Relaxed structures: PtPdNi2Si4

Biaxial strain was applied to PtPdNi2Si4 in the (001) plane. Positive strain is tensile. Indices refer to the conventional cell of the ordered crystal (Pm). The atoms and the rest of the lattice relaxed, so that the only stress is the imposed one.

PtPdNi2Si4 (Pm), relaxed in PBE (VASP):
{"group": "Pm", "cell": {"a": 5.408, "b": 3.449, "c": 5.876, "beta": 90.07}, "sites": [["Ni", "1b", 0.4935, 0.5, 0.6971], ["Ni", "1b", 0.9948, 0.5, 0.8027], ["Pd", "1a", 0.0015, 0, 0.1813], ["Pt", "1a", 0.5011, 0, 0.3171], ["Si", "1a", 0.1808, 0, 0.6018], ["Si", "1a", 0.6805, 0, 0.8991], ["Si", "1b", 0.3263, 0.5, 0.0606], ["Si", "1b", 0.8216, 0.5, 0.4403]]}

PtPdNi2Si4 (Pm), relaxed in r2SCAN (VASP):
{"group": "Pm", "cell": {"a": 5.361, "b": 3.432, "c": 5.829, "beta": 90.07}, "sites": [["Ni", "1b", 0.4944, 0.5, 0.6977], ["Ni", "1b", 0.9957, 0.5, 0.8019], ["Pd", "1a", 0.0008, 0, 0.1816], ["Pt", "1a", 0.5006, 0, 0.3168], ["Si", "1a", 0.1804, 0, 0.602], ["Si", "1a", 0.6797, 0, 0.8992], ["Si", "1b", 0.3267, 0.5, 0.0597], ["Si", "1b", 0.8217, 0.5, 0.4412]]}

PtPdNi2Si4 (Pm), -1.2% biaxial strain in the (001) plane, relaxed in PBE (VASP):
{"group": "Pm", "cell": {"a": 5.343, "b": 3.407, "c": 5.949, "beta": 90.06}, "sites": [["Ni", "1b", 0.4925, 0.5, 0.6974], ["Ni", "1b", 0.9937, 0.5, 0.8029], ["Pd", "1a", 0.0016, 0, 0.1817], ["Pt", "1a", 0.5012, 0, 0.3167], ["Si", "1a", 0.1807, 0, 0.6], ["Si", "1a", 0.6813, 0, 0.9004], ["Si", "1b", 0.3265, 0.5, 0.0581], ["Si", "1b", 0.8224, 0.5, 0.4429]]}

PtPdNi2Si4 (Pm), -1.2% biaxial strain in the (001) plane, relaxed in r2SCAN (VASP):
{"group": "Pm", "cell": {"a": 5.296, "b": 3.391, "c": 5.899, "beta": 90.06}, "sites": [["Ni", "1b", 0.4932, 0.5, 0.6978], ["Ni", "1b", 0.9944, 0.5, 0.8022], ["Pd", "1a", 0.0011, 0, 0.1821], ["Pt", "1a", 0.5009, 0, 0.3163], ["Si", "1a", 0.1803, 0, 0.6003], ["Si", "1a", 0.6807, 0, 0.9004], ["Si", "1b", 0.327, 0.5, 0.0572], ["Si", "1b", 0.8226, 0.5, 0.4437]]}

PtPdNi2Si4 (Pm), +1.2% biaxial strain in the (001) plane, relaxed in PBE (VASP):
{"group": "Pm", "cell": {"a": 5.473, "b": 3.49, "c": 5.807, "beta": 90.07}, "sites": [["Ni", "1b", 0.4946, 0.5, 0.697], ["Ni", "1b", 0.9961, 0.5, 0.8023], ["Pd", "1a", 0.0012, 0, 0.1808], ["Pt", "1a", 0.5009, 0, 0.3176], ["Si", "1a", 0.181, 0, 0.6036], ["Si", "1a", 0.6796, 0, 0.8978], ["Si", "1b", 0.326, 0.5, 0.0631], ["Si", "1b", 0.8206, 0.5, 0.4377]]}

PtPdNi2Si4 (Pm), +1.2% biaxial strain in the (001) plane, relaxed in r2SCAN (VASP):
{"group": "Pm", "cell": {"a": 5.425, "b": 3.473, "c": 5.764, "beta": 90.08}, "sites": [["Ni", "1b", 0.4959, 0.5, 0.6975], ["Ni", "1b", 0.9975, 0.5, 0.8015], ["Pd", "1a", 0.0002, 0, 0.181], ["Pt", "1a", 0.5001, 0, 0.3174], ["Si", "1a", 0.1803, 0, 0.6035], ["Si", "1a", 0.6785, 0, 0.8982], ["Si", "1b", 0.3266, 0.5, 0.0621], ["Si", "1b", 0.8208, 0.5, 0.4387]]}

PtPdNi2Si4 (Pm), +2.4% biaxial strain in the (001) plane, relaxed in PBE (VASP):
{"group": "Pm", "cell": {"a": 5.538, "b": 3.531, "c": 5.741, "beta": 90.09}, "sites": [["Ni", "1b", 0.4959, 0.5, 0.6971], ["Ni", "1b", 0.9978, 0.5, 0.8018], ["Pd", "1a", 0.0007, 0, 0.1802], ["Pt", "1a", 0.5005, 0, 0.3182], ["Si", "1a", 0.1811, 0, 0.6053], ["Si", "1a", 0.6787, 0, 0.8967], ["Si", "1b", 0.3258, 0.5, 0.0657], ["Si", "1b", 0.8195, 0.5, 0.435]]}

PtPdNi2Si4 (Pm), +2.4% biaxial strain in the (001) plane, relaxed in r2SCAN (VASP):
{"group": "Pm", "cell": {"a": 5.489, "b": 3.514, "c": 5.701, "beta": 90.1}, "sites": [["Ni", "1b", 0.4975, 0.5, 0.6976], ["Ni", "1b", 0.9995, 0.5, 0.801], ["Pd", "1a", 0.9995, 0, 0.1803], ["Pt", "1a", 0.4996, 0, 0.318], ["Si", "1a", 0.1803, 0, 0.605], ["Si", "1a", 0.6772, 0, 0.8973], ["Si", "1b", 0.3265, 0.5, 0.0645], ["Si", "1b", 0.8198, 0.5, 0.4362]]}

PtPdNi2Si4 (Pm), +2.4% biaxial strain in the (001) plane, other dimensions held, relaxed in PBE (VASP):
{"group": "Pm", "cell": {"a": 5.538, "b": 3.531, "c": 5.876, "beta": 90.07}, "sites": [["Ni", "1b", 0.4967, 0.5, 0.6994], ["Ni", "1b", 0.9991, 0.5, 0.7996], ["Pd", "1a", 0.9992, 0, 0.1815], ["Pt", "1a", 0.499, 0, 0.3168], ["Si", "1a", 0.1828, 0, 0.6023], ["Si", "1a", 0.6808, 0, 0.899], ["Si", "1b", 0.3247, 0.5, 0.0641], ["Si", "1b", 0.8177, 0.5, 0.4372]]}

PtPdNi2Si4 (Pm), +2.4% biaxial strain in the (001) plane, other dimensions held, relaxed in r2SCAN (VASP):
{"group": "Pm", "cell": {"a": 5.489, "b": 3.514, "c": 5.829, "beta": 90.07}, "sites": [["Ni", "1b", 0.0005, 0.5, 0.7986], ["Ni", "1b", 0.4982, 0.5, 0.7001], ["Pd", "1a", 0.9983, 0, 0.1817], ["Pt", "1a", 0.4984, 0, 0.3165], ["Si", "1a", 0.182, 0, 0.602], ["Si", "1a", 0.6794, 0, 0.8997], ["Si", "1b", 0.3253, 0.5, 0.0631], ["Si", "1b", 0.8179, 0.5, 0.4383]]}
